Tb6Ni2Ga (Immm)

The starting structure is Materials Project mp-1188114.

Method
VASP relaxed the atoms and the lattice in PBE, with PBE PAW potentials (Ni_pv, Ga_d, Tb_3), a 520 eV cutoff, Gaussian smearing of 0.1 eV and 4×4×4 k-points along the computed cell's own vectors. The spins are collinear and spin–orbit coupling is left out, so no moment has an orbital part. An atom's moment is the part within a sphere round it, so the atoms' moments needn't add up to the cell's.

Computing times, on virtual CPUs of a shared Intel Xeon server
Method | k-points | Work | Runs | Total CPU time
PBE (VASP) | 4×4×4 | 1 cell of 18 atoms, relaxed | 4 | 6.2 h
A total includes any relaxation, mostly from another method's geometry, and further runs for band edges, spin states, other properties or references, whose cells and meshes can differ.

The 4f electrons of Tb are frozen in the core, as in Tb³⁺, so no computed moment includes theirs. By Hund's rules the free ion has 9 μB, from spin and orbit together, and a crystal's field can lower that. The PBE formation energy is against the pure elements, each relaxed by the same method, and has no fitted corrections. In a test on known compounds, such values lay typically 0.05 eV per atom from measured enthalpies, and over 0.18 in one case of ten. It doesn't show whether the crystal is stable against other compounds.

Results
Net spin moment of the 18-atom cell, without the 4f electrons of Tb: PBE gives 0.00 μB
Formation energy: PBE gives −0.352 eV/atom
Volume: PBE gives 24.77 Å³ per atom

In PBE the state given has no atom with a moment of 0.1 μB or more, and no gap or one of under 0.1 eV. Its spins started with sizes of 1.5 μB on Ni. The crystal was first relaxed from a start with parallel spins, and two other patterns of signs were then tried at that geometry. Both ended with much the same moments as the first. An order that wasn't tried may lie lower. The relaxation kept the symmetry of the atoms and their starting spins. Any distortions of under 0.02 Å were then averaged out.

Structure
The crystal is orthorhombic, Immm (No. 71), with a = 9.235 Å, b = 9.639 Å, c = 10.019 Å. These and the sites are of the conventional cell, and the computed one has 18 atoms.

Element | Site | Position | Spin moment in PBE, without the 4f electrons of Tb (μB)
Ni | 4h | 0, 0.1519, 1/2 | 0.00
Ni | 4i | 0, 0, 0.1219 | 0.00
Ga | 2b | 1/2, 0, 0 | 0.00
Ga | 2d | 0, 1/2, 0 | 0.00
Tb | 8l | 0, 0.3055, 0.2645 | 0.00
Tb | 8m | 0.1923, 0, 0.3263 | 0.00
Tb | 8n | 0.2141, 0.1803, 0 | 0.00